Tetragonal ZnHgCl4 from first principles

This crystal was derived from CdHgCl4 (P-4m2; itself made from HgI2 by substitution) by replacing Cd by Zn.

Method
We optimised the atoms and lattice with plane-wave PBE+D3(BJ) in VASP, keeping the symmetry. We then ran the hybrid HSE06@PBE (GPAW) on the result. For comparison we relaxed it with the machine-learned potential PET-OMat-S+D3(BJ).

Computing times, on virtual CPUs of a shared server
Method | k-points | One run
PBE+D3(BJ) (VASP) | 8×8×5 | not given
SCAN (GPAW) | 8×8×5 | 8.8 min on 6 CPUs
HSE06@PBE (GPAW) | 5×5×3 | 4 min on 2 CPUs
PET-OMat-S+D3(BJ) | n/a | under 1 s on 1 CPU
One run is the wall time to compute the 6-atom cell from scratch, at fixed geometry with those k-points, plus any analysis of its bands, orbitals and charges, which differs between methods.

The cell's proportions changed by 52% as it relaxed. A machine-learned potential finds that this structure, once disturbed, distorts and gains at least 28 meV per atom. Spin-orbit coupling is left out of the properties listed below, though the crystal holds Hg.

Structure
The crystal is tetragonal (P-4m2). Its primitive cell in JSON:
{"lattice_angstrom": [[3.8237, 0.0, 0.0], [0.0, 3.8237, 0.0], [0.0, 0.0, 10.8219]], "species": ["Cl", "Cl", "Cl", "Cl", "Zn", "Hg"], "fractional": [[0.5, 0.0, 0.1194], [0.5, 0.0, 0.6524], [0.0, 0.5, 0.3476], [0.0, 0.5, 0.8806], [0.5, 0.5, 0.0], [0.0, 0.0, 0.5]]}

Stability
At 0 K, PET-OMat-S+D3(BJ) finds it unstable, with imaginary vibration at the zone centre (down to 42i cm⁻¹).

Properties
Property | Method and value
Band gap (eV) | PBE+D3(BJ) gives 2.27, HSE06@PBE gives 3.57
Formation energy (eV/atom) | PBE+D3(BJ) gives −0.911, PET-OMat-S+D3(BJ) gives −1.070
Volume per atom (Å³) | PBE+D3(BJ) gives 26.37, PET-OMat-S+D3(BJ) gives 26.47
Harmonic-mean electron mass (m_e) | PBE+D3(BJ) gives 0.489

In PBE+D3(BJ) the gap is direct; the valence edge is mainly Cl p; the conduction edge is mainly Cl p and Hg s.